Relaxed structures: Ca3Ga2P4

The amount of Pb in Ca3Ga2P4 was varied, by putting it in place of one Ga atom in cells of 36 and 18 atoms. In each cell the atoms and the lattice relaxed.

Ca3Ga2P4 (C2/c), relaxed in r2SCAN:
{"group": "C2/c", "cell": {"a": 12.621, "b": 9.854, "c": 6.45, "beta": 91.01}, "sites": [["Ca", "4e", 0, 0.1006, 0.25], ["Ca", "8f", 0.1216, 0.3728, 0.9758], ["Ga", "8f", 0.2026, 0.1214, 0.5915], ["P", "8f", 0.1141, 0.3281, 0.4786], ["P", "8f", 0.1538, 0.0879, 0.938]]}

Ca3Ga2P4 (C2/c), relaxed in HISS:
{"group": "C2/c", "cell": {"a": 12.605, "b": 9.832, "c": 6.451, "beta": 90.8}, "sites": [["Ca", "4e", 0, 0.1005, 0.25], ["Ca", "8f", 0.1215, 0.3722, 0.9748], ["Ga", "8f", 0.2026, 0.1213, 0.5916], ["P", "8f", 0.1149, 0.3274, 0.4791], ["P", "8f", 0.1543, 0.087, 0.9371]]}

Pb substituting for Ga in Ca3Ga2P4 (C2/c), 12.5% Pb, spin-polarized, relaxed in r2SCAN:
36
Lattice="0.0024 -9.9146 0.0712 -6.1835 5.0051 -6.5908 6.459 5.0025 -6.6412" pbc="T T T"
Ca 0.217 1.083 -11.595
Ga -2.305 -1.118 -10.446
P 2.066 -0.921 -10.394
P 1.563 3.525 -10.375
Ca 1.744 6.277 -9.935
Ca -1.306 3.767 -9.673
P -1.242 6.759 -9.733
P -1.666 0.942 -9.464
Ga -3.565 6.234 -9.275
Pb 2.755 1.373 -9.235
Ca 0.22 -0.92 -8.195
Ga 3.893 -3.751 -7.179
Ga -2.403 1.26 -7.229
P -4.241 -4.05 -6.968
P -4.745 1.753 -6.848
P 1.583 -3.24 -6.702
Ca -4.668 -1.204 -6.743
P 2.089 0.879 -6.721
P 4.976 -1.696 -6.483
Ca 1.635 3.716 -6.488
Ca -1.404 -3.627 -6.421
P -1.319 3.286 -6.431
P -1.819 -0.792 -6.241
Ca 4.96 1.265 -6.171
P 4.481 4.085 -6.224
Ga -3.665 3.778 -6.055
Ga 2.688 -1.241 -5.884
Ca 0.045 0.97 -4.862
Ga -2.475 -1.102 -4.013
P 2.058 -0.855 -3.641
P 1.534 -6.631 -3.367
Ca 1.675 -3.654 -3.376
P -1.189 -3.132 -3.425
Ca -1.476 -6.185 -3.176
P -1.877 0.887 -2.848
Ca 0 -1.042 -1.667

Pb substituting for Ga in Ca3Ga2P4 (C2/c), 12.5% Pb, spin-polarized, relaxed in PBEsol:
36
Lattice="0.0052 -9.8418 0.072 -6.1088 4.9713 -6.4887 6.4279 4.9649 -6.5854" pbc="T T T"
Ca 0.258 1.071 -11.453
Ga -2.247 -1.115 -10.314
P 2.074 -0.918 -10.255
P 1.567 3.493 -10.257
Ca 1.768 6.224 -9.831
Ca -1.264 3.75 -9.554
P -1.173 6.706 -9.597
P -1.608 0.952 -9.359
Ga -3.5 6.201 -9.153
Pb 2.776 1.372 -9.115
Ca 0.257 -0.907 -8.092
Ga 3.884 -3.725 -7.102
Ga -2.362 1.258 -7.136
P -4.191 -4 -6.855
Ca -4.604 -1.186 -6.655
P -4.699 1.737 -6.739
P 1.575 -3.226 -6.628
P 2.103 0.888 -6.613
P 4.981 -1.68 -6.412
Ca 1.643 3.694 -6.435
Ca -1.37 -3.609 -6.35
P -1.271 3.271 -6.34
P -1.777 -0.804 -6.18
P 4.47 4.032 -6.185
Ca 4.953 1.244 -6.11
Ga -3.611 3.756 -5.964
Ga 2.694 -1.245 -5.819
Ca 0.05 0.968 -4.805
Ga -2.443 -1.097 -3.958
P 2.04 -0.858 -3.588
Ca 1.679 -3.637 -3.357
P -1.147 -3.11 -3.382
P 1.517 -6.574 -3.34
Ca -1.45 -6.122 -3.131
P -1.845 0.902 -2.816
Ca 0.003 -1.033 -1.647

Pb substituting for Ga in Ca3Ga2P4 (C2/c), 12.5% Pb, spin-polarized, relaxed in HISS:
36
Lattice="0.0042 -9.8957 0.0695 -6.1893 4.9953 -6.6142 6.4262 4.9907 -6.6299" pbc="T T T"
Ca 0.182 1.082 -11.611
Ga -2.327 -1.113 -10.462
P 2.047 -0.906 -10.406
P 1.536 3.519 -10.397
Ca 1.71 6.27 -9.953
P -1.278 6.755 -9.755
Ca -1.327 3.755 -9.675
P -1.693 0.93 -9.469
Pb 2.702 1.371 -9.251
Ga -3.581 6.218 -9.297
Ca 0.194 -0.924 -8.206
Ga 3.865 -3.749 -7.181
Ga -2.412 1.256 -7.241
P -4.241 -4.053 -6.998
P -4.739 1.761 -6.877
Ca -4.675 -1.207 -6.766
P 2.079 0.867 -6.75
P 1.572 -3.228 -6.704
P 4.936 -1.707 -6.485
Ca 1.613 3.706 -6.474
Ca -1.419 -3.615 -6.409
P -1.341 3.273 -6.447
P -1.834 -0.782 -6.24
Ca 4.935 1.265 -6.171
P 4.449 4.088 -6.206
Ga -3.672 3.771 -6.074
Ga 2.667 -1.24 -5.886
Ca 0.042 0.959 -4.871
Ga -2.487 -1.104 -4.022
P 2.053 -0.847 -3.65
P 1.536 -6.628 -3.364
Ca 1.658 -3.64 -3.363
P -1.227 -3.126 -3.409
Ca -1.483 -6.19 -3.165
P -1.888 0.868 -2.854
Ca -0.003 -1.035 -1.668

Pb substituting for Ga in Ca3Ga2P4 (C2/c), 12.5% Pb, spin-polarized, relaxed in HSE06:
36
Lattice="0.0043 -9.9217 0.0697 -6.1932 5.0086 -6.6113 6.4543 5.0038 -6.6498" pbc="T T T"
Ca 0.205 1.082 -11.626
Ga -2.314 -1.12 -10.471
P 2.062 -0.915 -10.412
P 1.548 3.527 -10.416
Ca 1.734 6.282 -9.963
P -1.25 6.764 -9.757
Ca -1.315 3.768 -9.689
P -1.675 0.942 -9.487
Pb 2.734 1.38 -9.258
Ga -3.573 6.239 -9.301
Ca 0.213 -0.923 -8.215
Ga 3.887 -3.756 -7.196
Ga -2.409 1.263 -7.248
P -4.247 -4.055 -6.992
P -4.753 1.757 -6.876
Ca -4.675 -1.207 -6.768
P 1.575 -3.243 -6.718
P 2.094 0.881 -6.745
P 4.974 -1.703 -6.498
Ca 1.628 3.72 -6.482
Ca -1.412 -3.63 -6.424
P -1.323 3.287 -6.446
P -1.824 -0.795 -6.258
Ca 4.961 1.263 -6.18
P 4.475 4.087 -6.232
Ga -3.672 3.779 -6.072
Ga 2.687 -1.246 -5.898
Ca 0.045 0.963 -4.877
Ga -2.485 -1.109 -4.026
P 2.058 -0.856 -3.65
P 1.533 -6.637 -3.374
Ca 1.671 -3.654 -3.374
P -1.207 -3.14 -3.421
Ca -1.481 -6.196 -3.175
P -1.882 0.882 -2.86
Ca -0.003 -1.04 -1.672

Pb substituting for Ga in Ca3Ga2P4 (C2/c), 25% Pb, relaxed in r2SCAN:
18
Lattice="0.1563 0.1239 -6.7213 -6.3237 -4.971 0.1364 -6.3508 5.0049 -0.0533" pbc="T T T"
Ca -4.708 -1.148 -6.629
P -7.68 -1.623 -6.399
Ca -7.681 1.406 -6.354
P -1.845 -0.76 -6.343
Ga -10.018 -1.177 -5.985
Ca -6.288 -3.93 -4.905
Ga -2.425 -1.051 -4.043
P -10.763 -0.917 -3.761
P -4.864 -1.438 -3.681
P -7.508 1.937 -3.44
Ca -7.789 -1.161 -3.316
Ca -4.641 1.33 -3.31
P -1.786 0.954 -2.892
Pb -10.035 1.373 -2.638
Ca -6.307 4.012 -1.71
Ga -2.557 1.194 -0.651
P -4.902 1.693 -0.3
P -10.713 0.85 -0.11

Pb substituting for Ga in Ca3Ga2P4 (C2/c), 25% Pb, relaxed in PBEsol:
18
Lattice="0.1812 0.1222 -6.6224 -6.2707 -4.931 0.1586 -6.3013 4.9702 -0.0272" pbc="T T T"
Ca -4.644 -1.136 -6.543
P -7.576 -1.598 -6.275
P -1.805 -0.779 -6.264
Ca -7.586 1.388 -6.238
Ga -9.908 -1.164 -5.856
Ca -6.23 -3.891 -4.808
Ga -2.389 -1.056 -3.974
P -10.691 -0.908 -3.65
P -4.83 -1.435 -3.61
Ca -4.579 1.312 -3.278
P -7.405 1.922 -3.346
Ca -7.716 -1.134 -3.207
P -1.752 0.963 -2.852
Pb -9.933 1.371 -2.552
Ca -6.244 3.991 -1.652
Ga -2.542 1.185 -0.629
P -4.879 1.672 -0.27
P -10.626 0.87 -0.038

Pb substituting for Ga in Ca3Ga2P4 (C2/c), 25% Pb, relaxed in HSE06:
18
Lattice="0.1489 0.1225 -6.7364 -6.3225 -4.9682 0.1289 -6.3547 5.0082 -0.0593" pbc="T T T"
Ca -4.716 -1.146 -6.644
P -7.685 -1.622 -6.412
P -1.855 -0.758 -6.358
Ca -7.687 1.411 -6.368
Ga -10.027 -1.171 -6.013
Ca -6.288 -3.932 -4.927
Ga -2.433 -1.053 -4.053
P -10.774 -0.906 -3.782
P -4.866 -1.448 -3.687
P -7.514 1.943 -3.453
Ca -7.795 -1.166 -3.338
Ca -4.65 1.33 -3.318
P -1.792 0.953 -2.901
Pb -10.034 1.374 -2.661
Ca -6.315 4.017 -1.721
Ga -2.558 1.199 -0.654
P -4.906 1.7 -0.312
P -10.709 0.86 -0.136
